Computed properties of LiCo3Fe3Si4 (R3m)

LiCo3Fe3Si4 was built from LiCo3Fe3Ge4 (R3m; itself made from LiFe6Ge4 by substitution) by replacing Ge by Si.

How was it computed?
The geometry is from PBE (VASP, 520 eV cutoff) under symmetry constraints. Single-point runs followed with rSCAN (VASP). Values from the machine-learned potential PET-OMat-S follow a separate relaxation.

Computing times, on virtual CPUs of a shared server
Method | k-points | One run
PBE (VASP) | 8×8×8 | 4.2 min on 4 CPUs
rSCAN (VASP) | 8×8×8 | 11 min on 8 CPUs
PET-OMat-S | n/a | under 1 s on 1 CPU
One run is the wall time to compute the 11-atom cell from scratch, at fixed geometry with those k-points, plus any analysis of its bands, orbitals and charges, which differs between methods.

The density of states is a broadened average over interpolated bands, and can be 20% or more from the value at the Fermi level itself. The spins were started parallel, and another order may lie lower.

Where are the atoms?
data_LiCo3Fe3Si4
_symmetry_space_group_name_H-M 'R3m'
_symmetry_Int_Tables_number 160
_cell_length_a 4.877
_cell_length_b 4.877
_cell_length_c 18.584
_cell_angle_alpha 90
_cell_angle_beta 90
_cell_angle_gamma 120
loop_
_atom_site_label
_atom_site_fract_x
_atom_site_fract_y
_atom_site_fract_z
Li1 0 0 0.997
Fe1 0.1695 0.3389 0.2318
Co1 0.007 0.5035 0.1023
Si1 0 0 0.8671
Si2 0 0 0.6718
Si3 0 0 0.3347
Si4 0 0 0.1272

What does the calculation predict?
Property | Method and value
Formation energy (eV/atom) | PBE gives −0.396, PET-OMat-S gives −0.383
Spin moment per atom (μB) | PBE gives 0.51, rSCAN gives 0.57
Volume per atom (Å³) | PBE gives 11.60, PET-OMat-S gives 11.56
Bulk modulus (GPa) | PET-OMat-S gives 177
Density of states within 0.4 eV of E_F (states/eV per atom) | PBE gives 0.74, rSCAN gives 0.57

It has no band gap in PBE, and the states at the Fermi level are mainly Co d and Fe d.

What is known of its stability?
At 0 K, PET-OMat-S finds it unstable, with imaginary vibration at the zone centre (down to 57i cm⁻¹).